Computed properties of Mg3BeCd2Se6 (P1)

This crystal was modelled from Be2ZnSe3 (Cc) by replacing Zn by Cd, then replacing 75% of the Be by Mg in an ordered pattern.

HSE06: hybrid DFT (VASP), gave the structure
r2SCAN: meta-GGA DFT (VASP), relaxed for itself
SevenNet-l3i5: machine-learned potential, relaxed for itself

Computing times, on virtual CPUs of a shared Intel Xeon server
Method | k-points | One run
HSE06 (VASP) | 3×3×3 | 4.7 min on 16 CPUs
r2SCAN (VASP) | 5×5×4 | 5.8 min on 2 CPUs
SCAN (VASP) | 5×5×4 | 11 min on 2 CPUs
mTASK (VASP) | 5×5×4 | 5.8 min on 2 CPUs
TPSSh (VASP) | 3×3×2 | 2.2 min on 12 CPUs
SevenNet-l3i5 | n/a | under 1 s on 1 CPU
One run is the wall time to compute the 12-atom cell from scratch, at fixed geometry with those k-points, plus any analysis of its bands, orbitals and charges, which differs between methods. Semilocal runs correct the energies, forces and stresses of HSE06 (VASP) for a coarse k-mesh, and a single run's time leaves them out.

The HSE06 k-mesh is coarse, which can put its gap about 0.05 eV off.

The crystal is triclinic (P1). Its primitive cell in POSCAR format:
Mg3BeCd2Se6
1.0
3.586 -6.2454 -0.0013
3.581 6.2425 -0.0023
-2.3413 0.0004 6.7762
Mg Be Cd Se
3 1 2 6
Direct
0.5738 0.4227 0.9978
0.2589 0.7419 0.998
0.7453 0.2502 0.4983
0.4149 0.5809 0.5017
0.9171 0.0872 0.9969
0.0844 0.9117 0.5007
0.9605 0.7792 0.1114
0.7479 0.9231 0.6048
0.1513 0.6078 0.618
0.6143 0.1308 0.1228
0.3092 0.4758 0.1652
0.4592 0.3254 0.6179

Band gap (eV): HSE06 gives 2.85, r2SCAN gives 2.44
Formation energy (eV/atom): HSE06 gives −1.089, r2SCAN gives −1.117, SevenNet-l3i5 gives −0.946
Volume per atom (Å³): HSE06 gives 25.27, r2SCAN gives 25.25, SevenNet-l3i5 gives 26.01
Bulk modulus (GPa): SevenNet-l3i5 gives 47

In HSE06 the gap is direct; the valence edge is mainly Se p; the conduction edge is mainly Se s and Cd s. mTASK in the program VASP disagrees on the band gap, giving 3.92 eV. Local-orbital PBEsol in the program GPAW disagrees on the band gap, giving 1.70 eV.

At 0 K, SevenNet-l3i5 finds no imaginary vibration at the zone centre. Its HSE06 energy of mixing from Be2CdSe3 and Mg2CdSe3 in the Cc structure is +15 meV/atom.